Relaxed structures: CuCd2InSe4

Films of CuCd2InSe4 with (010) faces were cut to different thicknesses. Each has the bulk's composition, and bare surfaces. Indices refer to the conventional cell of the ordered crystal (Cm). The in-plane lattice was held at the bulk's, and all atoms relaxed.

CuCd2InSe4 (Cm), relaxed in r2SCAN+D3(BJ):
{"group": "Cm", "cell": {"a": 15.584, "b": 4.195, "c": 7.243, "beta": 117.68}, "sites": [["Cd", "2a", 0.2514, 0.5, 0.3944], ["Cd", "2a", 0.2538, 0, 0.9268], ["Cu", "2a", 0.4977, 0.5, 0.0017], ["In", "2a", 0.4985, 0, 0.4753], ["Se", "2a", 0.1734, 0, 0.1684], ["Se", "2a", 0.187, 0.5, 0.676], ["Se", "2a", 0.4434, 0, 0.079], ["Se", "2a", 0.4442, 0.5, 0.621]]}

The (010) surface of CuCd2InSe4 (Cm), 4.2 Å film, relaxed in r2SCAN:
16
Lattice="13.87 0.0059 0 -0.0047 7.2896 0 0 0 15.0931" pbc="T T F"
Se 4.67 3.605 6.172
Se 1.039 1.041 6.288
Se 11.361 3.472 6.257
Se 7.743 1.33 6.54
Cd 3.491 1.541 7.109
In 13.743 3.12 7.123
Cu 6.714 3.439 7.287
Cd 10.184 1.382 7.361
Cd 3.247 5.024 7.732
Cu 13.647 7.087 7.806
Cd 10.423 5.189 7.984
In 6.806 6.762 7.97
Se 0.806 4.972 8.553
Se 7.972 4.689 8.805
Se 4.424 7.114 8.836
Se 11.603 7.252 8.921

The (010) surface of CuCd2InSe4 (Cm), 4.2 Å film, relaxed in PBEsol:
16
Lattice="13.754 -0.0002 0 -0.0078 7.2296 0 0 0 15.0931" pbc="T T F"
Se 1.056 1.035 6.249
Se 11.244 3.415 6.241
Se 4.647 3.56 6.191
Se 7.659 1.352 6.569
Cd 3.47 1.513 7.136
In 13.622 3.077 7.121
Cu 6.659 3.447 7.33
Cd 10.086 1.351 7.37
Cd 3.206 4.966 7.723
Cu 13.532 7.061 7.763
Cd 10.344 5.128 7.957
In 6.741 6.692 7.972
Se 0.778 4.966 8.524
Se 7.929 4.649 8.844
Se 4.363 7.03 8.852
Se 11.52 7.174 8.903

The (010) surface of CuCd2InSe4 (Cm), 6.3 Å film, relaxed in r2SCAN:
24
Lattice="13.87 0.0059 0 -0.0047 7.2896 0 0 0 17.1863" pbc="T T F"
Se 4.521 3.708 6.223
Se 11.37 3.753 6.273
Se 0.911 0.828 6.371
Se 7.648 1.206 6.386
Cd 3.432 1.5 6.783
Cd 10.116 1.519 6.879
In 13.716 3.051 6.904
Cu 6.661 3.252 7.13
Se 11.534 0.1 8.593
Cu 0.115 0.401 8.593
Cd 3.833 4.483 8.593
Se 0.91 4.729 8.593
Se 7.842 4.725 8.593
Cd 10.502 4.917 8.593
Se 4.401 7.128 8.593
In 7.072 7.248 8.593
Cu 6.661 3.252 10.056
Cd 10.116 1.519 10.307
In 13.716 3.051 10.282
Cd 3.432 1.5 10.403
Se 0.911 0.828 10.815
Se 7.648 1.206 10.8
Se 11.37 3.753 10.914
Se 4.521 3.708 10.964

The (010) surface of CuCd2InSe4 (Cm), 6.3 Å film, relaxed in PBEsol:
24
Lattice="13.754 -0.0002 0 -0.0078 7.2296 0 0 0 17.1863" pbc="T T F"
Se 4.481 3.678 6.239
Se 11.264 3.72 6.288
Se 0.901 0.813 6.399
Se 7.592 1.218 6.387
Cd 3.394 1.491 6.822
Cd 10.045 1.496 6.92
In 13.61 3.04 6.932
Cu 6.596 3.22 7.145
Se 11.453 0.058 8.593
Cu 0.135 0.292 8.593
Cd 3.768 4.436 8.593
Se 7.76 4.678 8.593
Se 0.9 4.786 8.593
Cd 10.4 4.844 8.593
Se 4.358 7.052 8.593
In 7.019 7.207 8.593
Cu 6.596 3.22 10.042
Cd 10.045 1.496 10.266
In 13.61 3.04 10.254
Cd 3.394 1.491 10.364
Se 0.901 0.813 10.787
Se 7.592 1.218 10.799
Se 4.481 3.678 10.948
Se 11.264 3.72 10.898

The (010) surface of CuCd2InSe4 (Cm), 8.4 Å film, relaxed in r2SCAN:
32
Lattice="13.87 0.0059 0 -0.0047 7.2896 0 0 0 19.2794" pbc="T T F"
Se 11.42 3.631 6.245
Se 4.505 3.719 6.171
Se 7.66 1.253 6.346
Se 0.925 0.848 6.365
Cd 3.388 1.559 6.865
Cd 10.116 1.493 6.998
Cu 6.617 3.261 7.082
In 13.688 2.96 7.2
Cd 3.596 4.633 8.405
Cd 10.454 4.875 8.404
In 7.032 7.194 8.426
Cu 0.07 0.267 8.523
Se 7.789 4.685 8.595
Se 0.851 4.862 8.632
Se 11.498 7.287 8.595
Se 4.397 7.196 8.662
Se 7.789 1.22 10.647
Se 11.334 3.554 10.617
Se 0.856 1.038 10.684
Se 4.565 3.639 10.684
Cu 7.003 3.915 10.757
Cd 10.533 0.991 10.874
Cd 3.521 1.227 10.876
In 0.099 3.546 10.853
In 6.75 6.602 12.08
Cu 13.55 6.909 12.198
Cd 3.179 5.134 12.281
Cd 10.321 5.206 12.414
Se 7.857 4.496 12.914
Se 0.723 4.894 12.933
Se 4.483 7.273 13.035
Se 11.442 0.077 13.109

The (010) surface of CuCd2InSe4 (Cm), 8.4 Å film, relaxed in PBEsol:
32
Lattice="13.754 -0.0002 0 -0.0078 7.2296 0 0 0 19.2794" pbc="T T F"
Se 4.464 3.693 6.19
Se 11.318 3.6 6.265
Se 0.917 0.836 6.412
Se 7.601 1.26 6.36
Cd 3.354 1.558 6.924
Cd 10.038 1.481 7.044
Cu 6.553 3.229 7.1
In 13.573 2.942 7.25
Cd 3.557 4.593 8.417
Cd 10.351 4.82 8.41
In 6.983 7.144 8.444
Cu 0.081 0.176 8.542
Se 7.712 4.626 8.609
Se 0.847 4.893 8.64
Se 11.406 7.207 8.614
Se 4.354 7.129 8.682
Se 7.728 1.278 10.639
Se 11.235 3.514 10.597
Se 0.839 1.011 10.671
Se 4.533 3.592 10.665
Cu 6.954 3.791 10.738
In 0.11 3.529 10.835
Cd 10.437 0.978 10.863
Cd 3.478 1.205 10.87
In 6.693 6.557 12.029
Cd 3.157 5.096 12.235
Cu 13.426 6.844 12.179
Cd 10.227 5.172 12.356
Se 7.79 4.451 12.867
Se 0.721 4.875 12.919
Se 4.437 7.215 13.014
Se 11.345 0.078 13.089

The (010) surface of CuCd2InSe4 (Cm), 10.5 Å film, relaxed in r2SCAN:
40
Lattice="13.87 0.0059 0 -0.0047 7.2896 0 0 0 21.3726" pbc="T T F"
Se 4.496 3.756 6.147
Se 11.369 3.661 6.25
Se 0.925 0.856 6.368
Se 7.605 1.227 6.413
Cd 3.412 1.575 6.792
Cd 10.069 1.501 6.951
In 13.655 2.978 7.107
Cu 6.595 3.272 7.086
Cd 3.63 4.604 8.431
Cu 0.055 0.259 8.512
Cd 10.403 4.87 8.455
In 7.034 7.172 8.537
Se 11.495 7.276 8.507
Se 7.768 4.667 8.616
Se 0.85 4.873 8.558
Se 4.387 7.172 8.554
Se 0.833 1.023 10.686
Cd 10.474 1.038 10.686
Cd 3.514 1.206 10.686
Se 7.794 1.282 10.686
In 0.098 3.533 10.686
Se 4.542 3.601 10.686
Cu 6.996 3.64 10.686
Se 11.341 3.611 10.686
Se 7.768 4.667 12.757
Se 0.85 4.873 12.815
Se 4.387 7.172 12.819
In 7.034 7.172 12.836
Cu 0.055 0.259 12.861
Cd 3.63 4.604 12.941
Cd 10.403 4.87 12.917
Se 11.495 7.276 12.866
In 13.655 2.978 14.265
Cu 6.595 3.272 14.287
Cd 10.069 1.501 14.421
Cd 3.412 1.575 14.58
Se 0.925 0.856 15.005
Se 7.605 1.227 14.96
Se 11.369 3.661 15.123
Se 4.496 3.756 15.225

The (010) surface of CuCd2InSe4 (Cm), 10.5 Å film, relaxed in PBEsol:
40
Lattice="13.754 -0.0002 0 -0.0078 7.2296 0 0 0 21.3726" pbc="T T F"
Se 4.456 3.737 6.181
Se 11.26 3.633 6.283
Se 0.916 0.843 6.425
Se 7.547 1.226 6.43
Cd 3.373 1.58 6.856
Cd 9.992 1.486 7.01
Cu 6.53 3.23 7.108
In 13.54 2.963 7.16
Cu 0.073 0.171 8.545
Cd 3.583 4.566 8.456
Cd 10.304 4.815 8.477
Se 11.409 7.194 8.532
Se 7.69 4.606 8.63
Se 0.845 4.896 8.582
Se 4.342 7.109 8.574
In 6.983 7.118 8.559
Se 0.827 0.99 10.686
Cd 10.388 1.02 10.686
Cd 3.482 1.198 10.686
Se 7.737 1.305 10.686
In 0.1 3.503 10.686
Se 4.517 3.574 10.686
Cu 6.942 3.613 10.686
Se 11.232 3.573 10.686
Se 7.69 4.606 12.742
Cu 0.073 0.171 12.828
Se 0.845 4.896 12.791
Se 4.342 7.109 12.799
In 6.983 7.118 12.814
Se 11.409 7.194 12.84
Cd 3.583 4.566 12.917
Cd 10.304 4.815 12.895
In 13.54 2.963 14.213
Cu 6.53 3.23 14.265
Cd 9.992 1.486 14.363
Cd 3.373 1.58 14.516
Se 0.916 0.843 14.948
Se 7.547 1.226 14.942
Se 11.26 3.633 15.089
Se 4.456 3.737 15.192

The (010) surface of CuCd2InSe4 (Cm), 10.5 Å film, relaxed in r2SCAN+D3(BJ):
40
Lattice="13.8001 0.0038 0 -0.0057 7.2432 0 0 0 21.3726" pbc="T T F"
Se 4.464 3.753 6.145
Se 11.312 3.653 6.253
Se 0.922 0.836 6.375
Se 7.556 1.207 6.412
Cd 3.402 1.567 6.798
Cd 10.012 1.499 6.96
In 13.588 2.954 7.115
Cu 6.552 3.25 7.091
Cd 3.606 4.574 8.438
Cu 0.071 0.216 8.522
Cd 10.352 4.841 8.465
In 7 7.123 8.546
Se 11.44 7.236 8.512
Se 7.73 4.627 8.624
Se 0.845 4.856 8.566
Se 4.363 7.13 8.564
Se 0.829 1.004 10.686
Cd 10.421 1.03 10.686
Cd 3.493 1.201 10.686
Se 7.755 1.275 10.686
In 0.102 3.509 10.686
Se 4.518 3.586 10.686
Cu 6.96 3.614 10.686
Se 11.283 3.593 10.686
Se 7.73 4.627 12.748
Se 0.845 4.856 12.806
Se 4.363 7.13 12.808
In 7 7.123 12.827
Cu 0.071 0.216 12.85
Cd 3.606 4.574 12.935
Cd 10.352 4.841 12.908
Se 11.44 7.236 12.86
In 13.588 2.954 14.257
Cu 6.552 3.25 14.282
Cd 10.012 1.499 14.413
Cd 3.402 1.567 14.574
Se 0.922 0.836 14.997
Se 7.556 1.207 14.96
Se 11.312 3.653 15.12
Se 4.464 3.753 15.228
